Relaxed structures: BeTe

Biaxial strain was applied to BeTe in the (0001) plane. Positive strain is tensile. The atoms and the rest of the lattice relaxed, so that the only stress is the imposed one.

BeTe (P63mc), -1.2% biaxial strain in the (0001) plane, relaxed in PBE (VASP):
{"group": "P6_3mc", "cell": {"a": 3.945, "c": 6.616}, "sites": [["Be", "2b", "1/3", "2/3", 0.0016], ["Te", "2b", "1/3", "2/3", 0.3734]]}

BeTe (P63mc), -2.4% biaxial strain in the (0001) plane, relaxed in PBE (VASP):
{"group": "P6_3mc", "cell": {"a": 3.897, "c": 6.643}, "sites": [["Be", "2b", "1/3", "2/3", 0.0027], ["Te", "2b", "1/3", "2/3", 0.3723]]}

BeTe (P63mc), -3.6% biaxial strain in the (0001) plane, relaxed in PBE (VASP):
{"group": "P6_3mc", "cell": {"a": 3.85, "c": 6.67}, "sites": [["Be", "2b", "1/3", "2/3", 0.0038], ["Te", "2b", "1/3", "2/3", 0.3712]]}

BeTe (P63mc), -3.6% biaxial strain in the (0001) plane, other dimensions held, relaxed in PBE (VASP):
{"group": "P6_3mc", "cell": {"a": 3.85, "c": 6.591}, "sites": [["Be", "2b", "1/3", "2/3", 0.0032], ["Te", "2b", "1/3", "2/3", 0.3718]]}
